Computed properties of ScSn2VO6 (P4/mmm)

ScSn2VO6 was derived from ScPb2VO6 (P4/mmm; itself made from PbZrO3 by substitution) by replacing Pb by Sn.

How was it computed?
Structure relaxed by PBE in the program Quantum ESPRESSO. Relaxed separately: PBEsol+U (VASP; U = 3.1 eV on V d) and the machine-learned potential PET-OMat-S.

Computing times, on virtual CPUs of a shared server
Method | k-points | One run
PBE (Quantum ESPRESSO) | 8×8×4 | 2.6 min on 8 CPUs
PBEsol+U (VASP) | 8×8×4 | not given
r2SCAN (VASP) | 8×8×4 | not given
HSEsol (VASP) | 4×4×2 | not given
PET-OMat-S | n/a | under 1 s on 1 CPU
One run is the wall time to compute the 10-atom cell from scratch, at fixed geometry with those k-points, plus any analysis of its bands, orbitals and charges, which differs between methods.

A machine-learned potential finds that this structure, once disturbed, distorts and gains at least 186 meV per atom.

What does the calculation predict?
Formation energy (eV/atom): PBE gives −1.937
Volume per atom (Å³): PBE gives 12.62, PBEsol+U gives 12.27, PET-OMat-S gives 12.77

It has no band gap in PBE.

What is known of its stability?
At 0 K, PET-OMat-S finds it unstable, with imaginary vibration at the zone centre (down to 401i cm⁻¹).

Where are the atoms?
data_ScSn2VO6
_symmetry_space_group_name_H-M 'P4/mmm'
_symmetry_Int_Tables_number 123
_cell_length_a 4.006
_cell_length_b 4.006
_cell_length_c 7.863
_cell_angle_alpha 90
_cell_angle_beta 90
_cell_angle_gamma 90
loop_
_atom_site_label
_atom_site_fract_x
_atom_site_fract_y
_atom_site_fract_z
O1 0 0 0.2291
O2 0 0.5 0
O3 0 0.5 0.5
Sc1 0 0 0.5
V1 0 0 0
Sn1 0.5 0.5 0.264

Sc has 6 O at 2.00 to 2.13 Å; V has 6 O at 1.80 to 2.00 Å.